Relaxed structures: FeS2

A uniaxial stress strained FeS2 along [001]. Positive strain is tensile. The atoms and the rest of the lattice relaxed, so that the only stress is the imposed one.

FeS2 (Pnnm), -0.8% uniaxial strain along [001], relaxed in PBE (VASP):
{"group": "Pnnm", "cell": {"a": 4.45, "b": 5.414, "c": 3.363}, "sites": [["Fe", "2a", 0, 0, 0], ["S", "4g", 0.2045, 0.3757, 0]]}

FeS2 (Pnnm), -0.8% uniaxial strain along [001], relaxed in r2SCAN (GPAW):
{"group": "Pnnm", "cell": {"a": 4.449, "b": 5.408, "c": 3.355}, "sites": [["Fe", "2a", 0, 0, 0], ["S", "4g", 0.2006, 0.3775, 0]]}

FeS2 (Pnnm), +0.8% uniaxial strain along [001], relaxed in PBE (VASP):
{"group": "Pnnm", "cell": {"a": 4.424, "b": 5.407, "c": 3.417}, "sites": [["Fe", "2a", 0, 0, 0], ["S", "4g", 0.2058, 0.3758, 0]]}

FeS2 (Pnnm), +0.8% uniaxial strain along [001], relaxed in r2SCAN (GPAW):
{"group": "Pnnm", "cell": {"a": 4.427, "b": 5.402, "c": 3.409}, "sites": [["Fe", "2a", 0, 0, 0], ["S", "4g", 0.2017, 0.3777, 0]]}

FeS2 (Pnnm), +1.6% uniaxial strain along [001], relaxed in PBE (VASP):
{"group": "Pnnm", "cell": {"a": 4.412, "b": 5.404, "c": 3.444}, "sites": [["Fe", "2a", 0, 0, 0], ["S", "4g", 0.2064, 0.3759, 0]]}

FeS2 (Pnnm), +1.6% uniaxial strain along [001], other dimensions held, relaxed in PBE (VASP):
{"group": "Pnnm", "cell": {"a": 4.437, "b": 5.411, "c": 3.444}, "sites": [["Fe", "2a", 0, 0, 0], ["S", "4g", 0.2065, 0.3759, 0]]}

FeS2 (Pnnm), +1.6% uniaxial strain along [001], other dimensions held, relaxed in r2SCAN (GPAW):
{"group": "Pnnm", "cell": {"a": 4.438, "b": 5.405, "c": 3.436}, "sites": [["Fe", "2a", 0, 0, 0], ["S", "4g", 0.202, 0.3779, 0]]}
